Relaxed structures: Zr2FeSe2S2

Biaxial strain was applied to Zr2FeSe2S2 in the (001) plane. Positive strain is tensile. Indices refer to the conventional cell of the ordered crystal (Cm). The atoms and the rest of the lattice relaxed, so that the only stress is the imposed one.

Zr2FeSe2S2 (Cm), -1% biaxial strain in the (001) plane, spin-polarized, relaxed in PBE (VASP):
{"group": "Cm", "cell": {"a": 13.81, "b": 3.688, "c": 6.485, "beta": 116.06}, "sites": [["Fe", "2a", 0.1763, 0.5, 0.3449], ["S", "2a", 0.1275, 0, 0.4636], ["S", "2a", 0.3831, 0, 0.0554], ["Se", "2a", 0.1352, 0.5, 0.9474], ["Se", "2a", 0.3737, 0.5, 0.5518], ["Zr", "2a", 0.0086, 0, 0.0279], ["Zr", "2a", 0.4997, 0, 0.4807]]}

Zr2FeSe2S2 (Cm), -0.5% biaxial strain in the (001) plane, spin-polarized, relaxed in PBE (VASP):
{"group": "Cm", "cell": {"a": 13.88, "b": 3.706, "c": 6.478, "beta": 116.41}, "sites": [["Fe", "2a", 0.3239, 0, 0.6518], ["S", "2a", 0.1164, 0.5, 0.9473], ["S", "2a", 0.3727, 0.5, 0.5347], ["Se", "2a", 0.1261, 0, 0.4512], ["Se", "2a", 0.3653, 0, 0.051], ["Zr", "2a", 0.0003, 0.5, 0.5196], ["Zr", "2a", 0.4913, 0.5, 0.9726]]}

Zr2FeSe2S2 (Cm), +0.5% biaxial strain in the (001) plane, spin-polarized, relaxed in PBE (VASP):
{"group": "Cm", "cell": {"a": 14.019, "b": 3.743, "c": 6.464, "beta": 117.03}, "sites": [["Fe", "2a", 0.3242, 0, 0.6457], ["S", "2a", 0.1152, 0.5, 0.952], ["S", "2a", 0.373, 0.5, 0.5319], ["Se", "2a", 0.1258, 0, 0.4568], ["Se", "2a", 0.3663, 0, 0.048], ["Zr", "2a", 0.0003, 0.5, 0.5203], ["Zr", "2a", 0.4912, 0.5, 0.9736]]}

Zr2FeSe2S2 (Cm), +1% biaxial strain in the (001) plane, spin-polarized, relaxed in PBE (VASP):
{"group": "Cm", "cell": {"a": 14.083, "b": 3.762, "c": 6.457, "beta": 117.26}, "sites": [["Fe", "2a", 0.1756, 0.5, 0.9942], ["S", "2a", 0.1268, 0, 0.784], ["S", "2a", 0.3855, 0, 0.7253], ["Se", "2a", 0.1332, 0.5, 0.3133], ["Se", "2a", 0.3743, 0.5, 0.2079], ["Zr", "2a", 0.0089, 0, 0.9919], ["Zr", "2a", 0.4996, 0, 0.5198]]}

Zr2FeSe2S2 (Cm), +1% biaxial strain in the (001) plane, other dimensions held, spin-polarized, relaxed in PBE (VASP):
{"group": "Cm", "cell": {"a": 14.089, "b": 3.762, "c": 6.484, "beta": 116.97}, "sites": [["Fe", "2a", 0.1755, 0.5, 0.3544], ["S", "2a", 0.1263, 0, 0.467], ["S", "2a", 0.3862, 0, 0.0492], ["Se", "2a", 0.1327, 0.5, 0.9517], ["Se", "2a", 0.3746, 0.5, 0.5431], ["Zr", "2a", 0.009, 0, 0.0267], ["Zr", "2a", 0.4997, 0, 0.4796]]}
